SrPbPI (R3m)

This crystal was derived from SrPbAsI (R3m; itself made from PbSe by substitution) by replacing As by P.

rev-vdW-DF2: plane-wave DFT (Quantum ESPRESSO), gave the structure
r2SCANh: hybrid DFT (VASP), at the rev-vdW-DF2 geometry
GLLB-SC: DFT with a model potential (GPAW), at the rev-vdW-DF2 geometry

Computing times, on virtual CPUs of a shared server
Method | k-points | One run
rev-vdW-DF2 (Quantum ESPRESSO) | 8×8×8 | 3.4 min on 4 CPUs
GLLB-SC (GPAW) | 8×8×8 | not given
r2SCANh (VASP) | 5×5×5 | not given
One run is the wall time to compute the 4-atom cell from scratch, at fixed geometry with those k-points, plus any analysis of its bands, orbitals and charges, which differs between methods.

The r2SCANh k-mesh misses a band edge, which was reached by a step of 0.13 eV along the rev-vdW-DF2 bands. Spin-orbit coupling is left out of the properties listed below, though the crystal holds I and Pb. The formation energy's elemental references include the I2 molecule and orthorhombic P.

The crystal is trigonal (R3m). Its primitive cell in JSON:
{"lattice_angstrom": [[2.1657, 3.7511, 0.0], [-2.1657, 3.7511, 0.0], [0.0, -2.5007, 8.1458]], "species": ["P", "Sr", "I", "Pb"], "fractional": [[0.7496, 0.7496, 0.2487], [0.4855, 0.4855, 0.4565], [0.2407, 0.2407, 0.722], [0.0243, 0.0243, 0.0729]]}

Sr has 3 I at 3.31 and 3 P at 3.02 Å.

Property | Method and value
Band gap (eV) | rev-vdW-DF2 gives 1.55, r2SCANh gives 2.19, GLLB-SC gives 2.62
Formation energy (eV/atom) | rev-vdW-DF2 gives −1.097
Volume per atom (Å³) | rev-vdW-DF2 gives 33.09
Harmonic-mean electron mass (m_e) | rev-vdW-DF2 gives 0.350

In rev-vdW-DF2 the gap is indirect; the conduction edge is mainly Pb p.